Relaxed structures: LaSi2

Films of LaSi2 with (100) faces were cut to different thicknesses. Each has the bulk's composition, and bare surfaces. The in-plane lattice was held at the bulk's, and all atoms relaxed.

The (100) surface of LaSi2 (I41/amd), 4.3 Å film, relaxed in PBEsol:
12
Lattice="13.7831 0 0 0 4.2789 0 0 0 15.1345" pbc="T T F"
La 3.889 0 6.229
La 13.34 2.139 6.229
Si 11.302 0 6.616
Si 5.927 2.139 6.616
Si 1.151 0 7.472
Si 2.295 2.139 7.472
Si 9.187 0 7.662
Si 8.042 2.139 7.662
Si 12.818 0 8.518
Si 4.411 2.139 8.518
La 6.448 0 8.905
La 10.781 2.139 8.905

The (100) surface of LaSi2 (I41/amd), 6.4 Å film, relaxed in PBEsol:
18
Lattice="13.7831 0 0 0 4.2789 0 0 0 17.269" pbc="T T F"
Si 9.176 0 6.483
Si 11.514 0 6.467
Si 5.715 2.139 6.467
Si 8.053 2.139 6.483
La 3.562 0 6.711
La 13.667 2.139 6.711
Si 1.124 0 8.635
La 6.892 0 8.635
Si 12.534 0 8.635
Si 2.322 2.139 8.635
Si 4.695 2.139 8.635
La 10.337 2.139 8.635
La 3.562 0 10.558
La 13.667 2.139 10.558
Si 9.176 0 10.786
Si 11.514 0 10.802
Si 5.715 2.139 10.802
Si 8.053 2.139 10.786

The (100) surface of LaSi2 (I41/amd), 8.5 Å film, relaxed in PBEsol:
24
Lattice="13.7831 0 0 0 4.2789 0 0 0 19.4035" pbc="T T F"
Si 9.16 0 6.526
Si 11.482 0 6.5
Si 5.747 2.139 6.5
Si 8.069 2.139 6.526
La 3.612 0 6.674
La 13.617 2.139 6.674
Si 1.156 0 8.536
Si 2.29 2.139 8.536
Si 12.585 0 8.642
Si 4.644 2.139 8.642
La 6.914 0 8.734
La 10.315 2.139 8.734
La 3.424 0 10.669
La 0.022 2.139 10.669
Si 11.535 0 10.762
Si 5.694 2.139 10.762
Si 9.181 0 10.867
Si 8.047 2.139 10.867
La 6.725 0 12.73
La 10.504 2.139 12.73
Si 1.177 0 12.877
Si 12.638 0 12.904
Si 2.269 2.139 12.877
Si 4.59 2.139 12.904

The (100) surface of LaSi2 (I41/amd), 10.7 Å film, relaxed in PBEsol:
30
Lattice="13.7831 0 0 0 4.2789 0 0 0 21.538" pbc="T T F"
Si 9.164 0 6.506
Si 11.487 0 6.521
Si 5.742 2.139 6.521
Si 8.065 2.139 6.506
La 3.596 0 6.751
La 13.633 2.139 6.751
Si 1.164 0 8.601
Si 2.282 2.139 8.601
La 6.89 0 8.692
Si 12.601 0 8.674
Si 4.628 2.139 8.674
La 10.339 2.139 8.692
La 3.417 0 10.769
Si 9.141 0 10.769
Si 11.484 0 10.769
La 0.028 2.139 10.769
Si 5.745 2.139 10.769
Si 8.088 2.139 10.769
La 6.89 0 12.846
La 10.339 2.139 12.846
Si 1.164 0 12.937
Si 12.601 0 12.864
Si 2.282 2.139 12.937
Si 4.628 2.139 12.864
La 3.596 0 14.787
La 13.633 2.139 14.787
Si 9.164 0 15.032
Si 11.487 0 15.017
Si 5.742 2.139 15.017
Si 8.065 2.139 15.032
